Relaxed structures: NbS

In NbS, one Nb atom in 18 was replaced by Ag, Cd or Pb. All runs used one cell of 36 atoms, in which the atoms and the lattice relaxed.

NbS (P-3m1), relaxed in HSE03:
{"group": "P-3m1", "cell": {"a": 3.271, "c": 6.598}, "sites": [["Nb", "1a", 0, 0, 0], ["Nb", "1b", 0, 0, 0.5], ["S", "2d", "1/3", "2/3", 0.7499]]}

Ag substituting for Nb in NbS (P-3m1), 1 in 18, relaxed in r2SCAN:
{"group": "R-3m", "cell": {"a": 10.004, "c": 19.823}, "sites": [["Ag", "3a", 0, 0, 0], ["Nb", "3b", 0, 0, 0.5], ["Nb", "6c", 0, 0, 0.1646], ["Nb", "6c", 0, 0, 0.3307], ["Nb", "18f", 0, 0.3519, 0], ["Nb", "18g", 0, 0.322, 0.5], ["S", "18h", 0.1014, 0.5507, 0.5811], ["S", "18h", 0.1098, 0.2196, 0.586], ["S", "18h", 0.1106, 0.2211, 0.2469]]}

Ag substituting for Nb in NbS (P-3m1), 1 in 18, relaxed in PBEsol:
{"group": "R-3m", "cell": {"a": 9.823, "c": 19.799}, "sites": [["Ag", "3a", 0, 0, 0], ["Nb", "3b", 0, 0, 0.5], ["Nb", "6c", 0, 0, 0.1657], ["Nb", "6c", 0, 0, 0.3314], ["Nb", "18f", 0, 0.345, 0], ["Nb", "18g", 0, 0.3282, 0.5], ["S", "18h", 0.1042, 0.5521, 0.5818], ["S", "18h", 0.1103, 0.2206, 0.5845], ["S", "18h", 0.111, 0.2221, 0.2485]]}

Ag substituting for Nb in NbS (P-3m1), 1 in 18, relaxed in HSE06:
{"group": "R-3m", "cell": {"a": 9.899, "c": 19.763}, "sites": [["Ag", "3a", 0, 0, 0], ["Nb", "3b", 0, 0, 0.5], ["Nb", "6c", 0, 0, 0.1649], ["Nb", "6c", 0, 0, 0.3308], ["Nb", "18f", 0, 0.3504, 0], ["Nb", "18g", 0, 0.3234, 0.5], ["S", "18h", 0.1016, 0.5508, 0.5811], ["S", "18h", 0.1099, 0.2198, 0.5855], ["S", "18h", 0.1106, 0.2212, 0.2474]]}

Ag substituting for Nb in NbS (P-3m1), 1 in 18, relaxed in HSE03:
{"group": "R-3m", "cell": {"a": 9.904, "c": 19.78}, "sites": [["Ag", "3a", 0, 0, 0], ["Nb", "3b", 0, 0, 0.5], ["Nb", "6c", 0, 0, 0.1649], ["Nb", "6c", 0, 0, 0.3309], ["Nb", "18f", 0, 0.3501, 0], ["Nb", "18g", 0, 0.3241, 0.5], ["S", "18h", 0.1017, 0.5509, 0.5812], ["S", "18h", 0.1099, 0.2198, 0.5854], ["S", "18h", 0.1106, 0.2213, 0.2475]]}

Cd substituting for Nb in NbS (P-3m1), 1 in 18, relaxed in r2SCAN:
{"group": "R-3m", "cell": {"a": 10.01, "c": 19.883}, "sites": [["Cd", "3a", 0, 0, 0], ["Nb", "3b", 0, 0, 0.5], ["Nb", "6c", 0, 0, 0.1676], ["Nb", "6c", 0, 0, 0.3314], ["Nb", "18f", 0, 0.3527, 0], ["Nb", "18g", 0, 0.3206, 0.5], ["S", "18h", 0.1016, 0.5508, 0.5815], ["S", "18h", 0.1095, 0.219, 0.586], ["S", "18h", 0.1109, 0.2219, 0.2468]]}

Cd substituting for Nb in NbS (P-3m1), 1 in 18, relaxed in PBEsol:
{"group": "R-3m", "cell": {"a": 9.83, "c": 19.86}, "sites": [["Cd", "3a", 0, 0, 0], ["Nb", "3b", 0, 0, 0.5], ["Nb", "6c", 0, 0, 0.1675], ["Nb", "6c", 0, 0, 0.3319], ["Nb", "18f", 0, 0.346, 0], ["Nb", "18g", 0, 0.3267, 0.5], ["S", "18h", 0.1035, 0.5517, 0.5813], ["S", "18h", 0.1099, 0.2199, 0.5848], ["S", "18h", 0.1109, 0.5554, 0.915]]}

Cd substituting for Nb in NbS (P-3m1), 1 in 18, relaxed in HSE06:
{"group": "R-3m", "cell": {"a": 9.9, "c": 19.826}, "sites": [["Cd", "3a", 0, 0, 0], ["Nb", "3b", 0, 0, 0.5], ["Nb", "6c", 0, 0, 0.1676], ["Nb", "6c", 0, 0, 0.3313], ["Nb", "18f", 0, 0.351, 0], ["Nb", "18g", 0, 0.3229, 0.5], ["S", "18h", 0.1019, 0.5509, 0.5816], ["S", "18h", 0.1096, 0.2191, 0.5855], ["S", "18h", 0.1109, 0.2219, 0.2472]]}

Cd substituting for Nb in NbS (P-3m1), 1 in 18, relaxed in HSE03:
{"group": "R-3m", "cell": {"a": 9.906, "c": 19.843}, "sites": [["Cd", "3a", 0, 0, 0], ["Nb", "3b", 0, 0, 0.5], ["Nb", "6c", 0, 0, 0.1676], ["Nb", "6c", 0, 0, 0.3314], ["Nb", "18f", 0, 0.3506, 0], ["Nb", "18g", 0, 0.3234, 0.5], ["S", "18h", 0.1019, 0.551, 0.5816], ["S", "18h", 0.1096, 0.2192, 0.5854], ["S", "18h", 0.111, 0.2219, 0.2473]]}

Pb substituting for Nb in NbS (P-3m1), 1 in 18, relaxed in r2SCAN:
{"group": "R-3m", "cell": {"a": 10.043, "c": 20.082}, "sites": [["Nb", "3b", 0, 0, 0.5], ["Nb", "6c", 0, 0, 0.1689], ["Nb", "6c", 0, 0, 0.3308], ["Nb", "18f", 0, 0.3539, 0], ["Nb", "18g", 0, 0.3145, 0.5], ["Pb", "3a", 0, 0, 0], ["S", "18h", 0.0952, 0.5476, 0.5754], ["S", "18h", 0.1092, 0.2183, 0.5874], ["S", "18h", 0.1099, 0.5549, 0.9135]]}

Pb substituting for Nb in NbS (P-3m1), 1 in 18, relaxed in PBEsol:
{"group": "R-3m", "cell": {"a": 9.879, "c": 19.987}, "sites": [["Nb", "3b", 0, 0, 0.5], ["Nb", "6c", 0, 0, 0.1682], ["Nb", "6c", 0, 0, 0.3308], ["Nb", "18f", 0, 0.3477, 0], ["Nb", "18g", 0, 0.319, 0.5], ["Pb", "3a", 0, 0, 0], ["S", "18h", 0.0956, 0.5478, 0.5761], ["S", "18h", 0.1093, 0.2186, 0.5863], ["S", "18h", 0.1096, 0.5548, 0.9149]]}

Pb substituting for Nb in NbS (P-3m1), 1 in 18, relaxed in HSE06:
{"group": "R-3m", "cell": {"a": 9.936, "c": 20.008}, "sites": [["Nb", "3b", 0, 0, 0.5], ["Nb", "6c", 0, 0, 0.1686], ["Nb", "6c", 0, 0, 0.3307], ["Nb", "18f", 0, 0.3522, 0], ["Nb", "18g", 0, 0.3161, 0.5], ["Pb", "3a", 0, 0, 0], ["S", "18h", 0.0953, 0.5476, 0.5758], ["S", "18h", 0.1092, 0.2183, 0.5869], ["S", "18h", 0.1099, 0.5549, 0.9139]]}

Pb substituting for Nb in NbS (P-3m1), 1 in 18, relaxed in HSE03:
{"group": "R-3m", "cell": {"a": 9.943, "c": 20.019}, "sites": [["Nb", "3b", 0, 0, 0.5], ["Nb", "6c", 0, 0, 0.1686], ["Nb", "6c", 0, 0, 0.3308], ["Nb", "18f", 0, 0.3518, 0], ["Nb", "18g", 0, 0.3164, 0.5], ["Pb", "3a", 0, 0, 0], ["S", "18h", 0.0953, 0.5476, 0.5757], ["S", "18h", 0.1092, 0.2183, 0.5869], ["S", "18h", 0.1098, 0.5549, 0.914]]}
